Relaxed structures: SrSnO3

Shear strain was applied to SrSnO3 between [001] and [010]. The strain is the decrease of the right angle between them, in hundredths of a radian. Only the atoms relaxed in the strained cells.

SrSnO3 (Pnma), +1.8% shear strain between [001] and [010], relaxed in HSE06:
{"group": "P2_1/c", "cell": {"a": 5.707, "b": 5.724, "c": 9.802, "beta": 124.57}, "sites": [["O", "4e", 0.1811, 0.7169, 0.4642], ["O", "4e", 0.2473, 0.2178, 0.4643], ["O", "4e", 0.3175, 0.5146, 0.2496], ["Sn", "2b", 0.5, 0, 0], ["Sn", "2c", 0, 0, 0.5], ["Sr", "4e", 0.2429, 0.5277, 0.7488]]}

SrSnO3 (Pnma), +1.8% shear strain between [001] and [010], relaxed in PBEsol:
{"group": "P2_1/c", "cell": {"a": 5.707, "b": 5.738, "c": 9.806, "beta": 124.55}, "sites": [["O", "4e", 0.1737, 0.7135, 0.4605], ["O", "4e", 0.2471, 0.2145, 0.4604], ["O", "4e", 0.3243, 0.5184, 0.2495], ["Sn", "2b", 0.5, 0, 0], ["Sn", "2c", 0, 0, 0.5], ["Sr", "4e", 0.2413, 0.5333, 0.7488]]}

SrSnO3 (Pnma), +1.8% shear strain between [001] and [010], relaxed in r2SCAN:
{"group": "P2_1/c", "cell": {"a": 5.721, "b": 5.73, "c": 9.822, "beta": 124.59}, "sites": [["O", "4e", 0.1818, 0.7174, 0.4644], ["O", "4e", 0.2471, 0.2183, 0.4646], ["O", "4e", 0.317, 0.5136, 0.2496], ["Sn", "2b", 0.5, 0, 0], ["Sn", "2c", 0, 0, 0.5], ["Sr", "4e", 0.2432, 0.5268, 0.7488]]}

SrSnO3 (Pnma), +1.8% shear strain between [001] and [010], relaxed in r2SCAN+D3(BJ)-ATM:
{"group": "P2_1/c", "cell": {"a": 5.71, "b": 5.716, "c": 9.801, "beta": 124.59}, "sites": [["O", "4e", 0.1816, 0.7172, 0.4643], ["O", "4e", 0.2471, 0.2182, 0.4645], ["O", "4e", 0.3172, 0.5133, 0.2496], ["Sn", "2b", 0.5, 0, 0], ["Sn", "2c", 0, 0, 0.5], ["Sr", "4e", 0.2433, 0.5267, 0.7488]]}

SrSnO3 (Pnma), +3.6% shear strain between [001] and [010], relaxed in HSE06:
{"group": "P2_1/c", "cell": {"a": 5.707, "b": 5.724, "c": 9.718, "beta": 123.87}, "sites": [["O", "4e", 0.1812, 0.717, 0.4639], ["O", "4e", 0.2464, 0.2188, 0.464], ["O", "4e", 0.3177, 0.5147, 0.2492], ["Sn", "2b", 0.5, 0, 0], ["Sn", "2c", 0, 0, 0.5], ["Sr", "4e", 0.2415, 0.5276, 0.7476]]}

SrSnO3 (Pnma), +3.6% shear strain between [001] and [010], relaxed in PBEsol:
{"group": "P2_1/c", "cell": {"a": 5.707, "b": 5.738, "c": 9.722, "beta": 123.86}, "sites": [["O", "4e", 0.1738, 0.7134, 0.4602], ["O", "4e", 0.2463, 0.2156, 0.4601], ["O", "4e", 0.3243, 0.5185, 0.249], ["Sn", "2b", 0.5, 0, 0], ["Sn", "2c", 0, 0, 0.5], ["Sr", "4e", 0.2398, 0.5332, 0.7475]]}

SrSnO3 (Pnma), +3.6% shear strain between [001] and [010], relaxed in r2SCAN:
{"group": "P2_1/c", "cell": {"a": 5.722, "b": 5.73, "c": 9.738, "beta": 123.9}, "sites": [["O", "4e", 0.1818, 0.7173, 0.4641], ["O", "4e", 0.2463, 0.2193, 0.4643], ["O", "4e", 0.3171, 0.5137, 0.2492], ["Sn", "2b", 0.5, 0, 0], ["Sn", "2c", 0, 0, 0.5], ["Sr", "4e", 0.2419, 0.5266, 0.7477]]}

SrSnO3 (Pnma), +3.6% shear strain between [001] and [010], relaxed in r2SCAN+D3(BJ)-ATM:
{"group": "P2_1/c", "cell": {"a": 5.71, "b": 5.716, "c": 9.718, "beta": 123.9}, "sites": [["O", "4e", 0.1816, 0.7172, 0.4639], ["O", "4e", 0.2463, 0.2192, 0.4643], ["O", "4e", 0.3174, 0.5134, 0.2491], ["Sn", "2b", 0.5, 0, 0], ["Sn", "2c", 0, 0, 0.5], ["Sr", "4e", 0.2419, 0.5265, 0.7477]]}

SrSnO3 (Pnma), +5.4% shear strain between [001] and [010], relaxed in HSE06:
{"group": "P2_1/c", "cell": {"a": 5.708, "b": 5.724, "c": 9.635, "beta": 123.18}, "sites": [["O", "4e", 0.1814, 0.7174, 0.4635], ["O", "4e", 0.245, 0.2202, 0.4635], ["O", "4e", 0.3182, 0.5148, 0.2488], ["Sn", "2b", 0.5, 0, 0], ["Sn", "2c", 0, 0, 0.5], ["Sr", "4e", 0.24, 0.5273, 0.7463]]}

SrSnO3 (Pnma), +5.4% shear strain between [001] and [010], relaxed in PBEsol:
{"group": "P2_1/c", "cell": {"a": 5.708, "b": 5.738, "c": 9.638, "beta": 123.16}, "sites": [["O", "4e", 0.174, 0.7137, 0.4598], ["O", "4e", 0.2449, 0.2169, 0.4595], ["O", "4e", 0.3247, 0.5187, 0.2486], ["Sn", "2b", 0.5, 0, 0], ["Sn", "2c", 0, 0, 0.5], ["Sr", "4e", 0.2382, 0.533, 0.7462]]}

SrSnO3 (Pnma), +5.4% shear strain between [001] and [010], relaxed in r2SCAN:
{"group": "P2_1/c", "cell": {"a": 5.723, "b": 5.73, "c": 9.654, "beta": 123.2}, "sites": [["O", "4e", 0.1821, 0.7178, 0.4635], ["O", "4e", 0.2448, 0.2208, 0.4638], ["O", "4e", 0.3177, 0.5138, 0.2488], ["Sn", "2b", 0.5, 0, 0], ["Sn", "2c", 0, 0, 0.5], ["Sr", "4e", 0.2403, 0.5263, 0.7464]]}

SrSnO3 (Pnma), +5.4% shear strain between [001] and [010], relaxed in r2SCAN+D3(BJ)-ATM:
{"group": "P2_1/c", "cell": {"a": 5.712, "b": 5.716, "c": 9.634, "beta": 123.21}, "sites": [["O", "4e", 0.1818, 0.7176, 0.4634], ["O", "4e", 0.245, 0.2206, 0.4638], ["O", "4e", 0.3178, 0.5136, 0.2487], ["Sn", "2b", 0.5, 0, 0], ["Sn", "2c", 0, 0, 0.5], ["Sr", "4e", 0.2404, 0.5262, 0.7464]]}
